Relaxed structures: SnGe4C

In SnGe4C at 3 GPa, every Sn atom was replaced by Si or Pb. Each began in the structure of SnGe4C, and the atoms and the lattice relaxed at 3 GPa within its symmetry.

SnGe4C (I-4m2), at 3 GPa, relaxed in PBEsol+D3 (GPAW):
{"group": "I-4m2", "cell": {"a": 3.769, "c": 16.58}, "sites": [["C", "2a", 0, 0, 0], ["Ge", "4e", 0, 0, 0.3516], ["Ge", "4f", 0, 0.5, 0.0604], ["Sn", "2d", 0, 0.5, 0.75]]}

SnGe4C (I-4m2), at 3 GPa, relaxed in SCAN (VASP):
{"group": "I-4m2", "cell": {"a": 3.804, "c": 16.615}, "sites": [["C", "2a", 0, 0, 0], ["Ge", "4e", 0, 0, 0.351], ["Ge", "4f", 0, 0.5, 0.062], ["Sn", "2d", 0, 0.5, 0.75]]}

SnGe4C (I-4m2), at 3 GPa, relaxed in mBEEF (VASP):
{"group": "I-4m2", "cell": {"a": 3.793, "c": 16.556}, "sites": [["C", "2a", 0, 0, 0], ["Ge", "4e", 0, 0, 0.3519], ["Ge", "4f", 0, 0.5, 0.0622], ["Sn", "2d", 0, 0.5, 0.75]]}

SnGe4C (I-4m2), at 3 GPa, relaxed in HISS (our DFT code):
{"group": "I-4m2", "cell": {"a": 3.771, "c": 16.403}, "sites": [["C", "2a", 0, 0, 0], ["Ge", "4e", 0, 0, 0.3506], ["Ge", "4f", 0, 0.5, 0.0625], ["Sn", "2d", 0, 0.5, 0.75]]}

SiGe4C (I-4m2), at 3 GPa, relaxed in r2SCAN (our DFT code):
{"group": "I-4m2", "cell": {"a": 3.679, "c": 15.821}, "sites": [["C", "2a", 0, 0, 0], ["Ge", "4e", 0, 0, 0.3394], ["Ge", "4f", 0, 0.5, 0.0665], ["Si", "2d", 0, 0.5, 0.75]]}

SiGe4C (I-4m2), at 3 GPa, relaxed in PBEsol (our DFT code):
{"group": "I-4m2", "cell": {"a": 3.669, "c": 15.823}, "sites": [["C", "2a", 0, 0, 0], ["Ge", "4e", 0, 0, 0.3397], ["Ge", "4f", 0, 0.5, 0.0655], ["Si", "2d", 0, 0.5, 0.75]]}

SiGe4C (I-4m2), at 3 GPa, relaxed in PBEsol+D3 (GPAW):
{"group": "I-4m2", "cell": {"a": 3.667, "c": 15.842}, "sites": [["C", "2a", 0, 0, 0], ["Ge", "4e", 0, 0, 0.3398], ["Ge", "4f", 0, 0.5, 0.0653], ["Si", "2d", 0, 0.5, 0.75]]}

SiGe4C (I-4m2), at 3 GPa, relaxed in SCAN (VASP):
{"group": "I-4m2", "cell": {"a": 3.687, "c": 15.867}, "sites": [["C", "2a", 0, 0, 0], ["Ge", "4e", 0, 0, 0.3392], ["Ge", "4f", 0, 0.5, 0.0666], ["Si", "2d", 0, 0.5, 0.75]]}

SiGe4C (I-4m2), at 3 GPa, relaxed in mBEEF (VASP):
{"group": "I-4m2", "cell": {"a": 3.667, "c": 15.801}, "sites": [["C", "2a", 0, 0, 0], ["Ge", "4e", 0, 0, 0.3403], ["Ge", "4f", 0, 0.5, 0.0662], ["Si", "2d", 0, 0.5, 0.75]]}

SiGe4C (I-4m2), at 3 GPa, relaxed in HSE06 (our DFT code):
{"group": "I-4m2", "cell": {"a": 3.676, "c": 15.836}, "sites": [["C", "2a", 0, 0, 0], ["Ge", "4e", 0, 0, 0.3395], ["Ge", "4f", 0, 0.5, 0.066], ["Si", "2d", 0, 0.5, 0.75]]}

SiGe4C (I-4m2), at 3 GPa, relaxed in HISS (our DFT code):
{"group": "I-4m2", "cell": {"a": 3.652, "c": 15.757}, "sites": [["C", "2a", 0, 0, 0], ["Ge", "4e", 0, 0, 0.3396], ["Ge", "4f", 0, 0.5, 0.0662], ["Si", "2d", 0, 0.5, 0.75]]}

SiGe4C (I-4m2), at 3 GPa, relaxed in LDA (CP2K):
{"group": "I-4m2", "cell": {"a": 3.624, "c": 15.617}, "sites": [["C", "2a", 0, 0, 0], ["Ge", "4e", 0, 0, 0.3399], ["Ge", "4f", 0, 0.5, 0.0663], ["Si", "2d", 0, 0.5, 0.75]]}

PbGe4C (I-4m2), at 3 GPa, relaxed in r2SCAN (our DFT code):
{"group": "I-4m2", "cell": {"a": 3.799, "c": 17.106}, "sites": [["C", "2a", 0, 0, 0], ["Ge", "4e", 0, 0, 0.3559], ["Ge", "4f", 0, 0.5, 0.0594], ["Pb", "2d", 0, 0.5, 0.75]]}

PbGe4C (I-4m2), at 3 GPa, relaxed in PBEsol (our DFT code):
{"group": "I-4m2", "cell": {"a": 3.774, "c": 17.198}, "sites": [["C", "2a", 0, 0, 0], ["Ge", "4e", 0, 0, 0.3568], ["Ge", "4f", 0, 0.5, 0.0577], ["Pb", "2d", 0, 0.5, 0.75]]}

PbGe4C (I-4m2), at 3 GPa, relaxed in PBEsol+D3 (GPAW):
{"group": "I-4m2", "cell": {"a": 3.766, "c": 17.108}, "sites": [["C", "2a", 0, 0, 0], ["Ge", "4e", 0, 0, 0.3561], ["Ge", "4f", 0, 0.5, 0.0579], ["Pb", "2d", 0, 0.5, 0.75]]}

PbGe4C (I-4m2), at 3 GPa, relaxed in SCAN (VASP):
{"group": "I-4m2", "cell": {"a": 3.799, "c": 17.195}, "sites": [["C", "2a", 0, 0, 0], ["Ge", "4e", 0, 0, 0.3558], ["Ge", "4f", 0, 0.5, 0.0593], ["Pb", "2d", 0, 0.5, 0.75]]}

PbGe4C (I-4m2), at 3 GPa, relaxed in mBEEF (VASP):
{"group": "I-4m2", "cell": {"a": 3.772, "c": 17.209}, "sites": [["C", "2a", 0, 0, 0], ["Ge", "4e", 0, 0, 0.3553], ["Ge", "4f", 0, 0.5, 0.0597], ["Pb", "2d", 0, 0.5, 0.75]]}

PbGe4C (I-4m2), at 3 GPa, relaxed in HSE06 (our DFT code):
{"group": "I-4m2", "cell": {"a": 3.794, "c": 17.067}, "sites": [["C", "2a", 0, 0, 0], ["Ge", "4e", 0, 0, 0.3556], ["Ge", "4f", 0, 0.5, 0.0591], ["Pb", "2d", 0, 0.5, 0.75]]}

PbGe4C (I-4m2), at 3 GPa, relaxed in HISS (our DFT code):
{"group": "I-4m2", "cell": {"a": 3.794, "c": 16.682}, "sites": [["C", "2a", 0, 0, 0], ["Ge", "4e", 0, 0, 0.3537], ["Ge", "4f", 0, 0.5, 0.0611], ["Pb", "2d", 0, 0.5, 0.75]]}

PbGe4C (I-4m2), at 3 GPa, relaxed in LDA (CP2K):
{"group": "I-4m2", "cell": {"a": 3.745, "c": 16.542}, "sites": [["C", "2a", 0, 0, 0], ["Ge", "4e", 0, 0, 0.354], ["Ge", "4f", 0, 0.5, 0.0603], ["Pb", "2d", 0, 0.5, 0.75]]}
